Relaxed structures: Ti2CdSi

Shear strain was applied to Ti2CdSi between [010] and [100]. The strain is the decrease of the right angle between them, in hundredths of a radian. Indices refer to the conventional cell of the ordered crystal (Pmmm). Only the atoms relaxed in the strained cells.

Ti2CdSi (Pmmm), +1.8% shear strain between [010] and [100], relaxed in PBEsol (VASP):
{"group": "P2/m", "cell": {"a": 2.868, "b": 5.857, "c": 3.807, "beta": 91.03}, "sites": [["Cd", "1a", 0, 0, 0], ["Si", "1b", 0, 0.5, 0], ["Ti", "2l", 0.5, 0.2745, 0.5]]}

Ti2CdSi (Pmmm), +3.6% shear strain between [010] and [100], relaxed in PBEsol (VASP):
{"group": "P2/m", "cell": {"a": 2.869, "b": 5.857, "c": 3.808, "beta": 92.06}, "sites": [["Cd", "1a", 0, 0, 0], ["Si", "1b", 0, 0.5, 0], ["Ti", "2l", 0.5, 0.2745, 0.5]]}

Ti2CdSi (Pmmm), +5.4% shear strain between [010] and [100], relaxed in PBEsol (VASP):
{"group": "P2/m", "cell": {"a": 2.869, "b": 5.857, "c": 3.809, "beta": 93.09}, "sites": [["Cd", "1a", 0, 0, 0], ["Si", "1b", 0, 0.5, 0], ["Ti", "2l", 0.5, 0.2746, 0.5]]}
